Computed properties of HoTeH (P-6m2)

HoTeH was modelled from HoSeH (P-6m2) by replacing Se by Te.

The geometry is from PBEsol (VASP, 520 eV cutoff) under symmetry constraints. Single-point runs followed with PBEsol+SOC (VASP).

Computing times, on virtual CPUs of a shared Intel Xeon server
Method | k-points | One run
PBEsol (VASP) | 12×12×10 | 1.8 min on 4 CPUs
PBEsol+SOC (VASP) | 12×12×10 | 32 min on 2 CPUs
r2SCAN (VASP) | 12×12×10 | 9.8 min on 8 CPUs
One run is the wall time to compute the 3-atom cell from scratch, at fixed geometry with those k-points, plus any analysis of its bands, orbitals and charges, which differs between methods.

PBEsol: Without U the 4f levels lie too near the Fermi level. PBEsol+SOC: Without U the 4f levels lie too near the Fermi level; the spins' axis needn't be the easy one; such a functional's orbital moments tend to be too small, by 30 to 50% in metallic Fe and Co and several times over in CoO; the orbital moments and any gap depend on which of an open shell's states the run finds, which needn't be the lowest. Bulk HoTeH was computed with parallel spins. At its relaxed geometry under PBEsol, the lower of two antiparallel starts ends about 15 meV per magnetic atom lower, so the moment, gap and stability given are not the ground state's.

The crystal is hexagonal (P-6m2). Its primitive cell in POSCAR format:
HoTeH
1.0
3.9133 0 0
-1.9566 3.389 0
0 0 4.1892
H Te Ho
1 1 1
Direct
0.3333 0.6667 0
0.6667 0.3333 0.5
0 0 0

Formation energy (eV/atom): PBEsol gives −1.142
Spin moment per atom (μB): PBEsol gives 1.30, PBEsol+SOC gives 1.26
Volume per atom (Å³): PBEsol gives 18.52

It has no band gap in PBEsol, and the states at the Fermi level are mainly Ho f. BEEF-vdW in the program VASP disagrees on the volume per atom, giving 20.38 Å³. The hybrid HSE06 in the program VASP has no result, as it failed a test of convergence.

The measured lattice constant a is 3.9813 Å (quoted by Wikipedia contributors, n.d.), while PBEsol gives 3.913 Å. The measured lattice constant c is 4.1489 Å (quoted by Wikipedia contributors, n.d.), while PBEsol gives 4.189 Å. The measured volume per atom is 18.98 Å³ (quoted by Wikipedia contributors, n.d.), while PBEsol gives 18.52 Å³.

At 0 K, the machine-learned potential PET-OMat-S finds no imaginary vibration in a supercell of 24 atoms.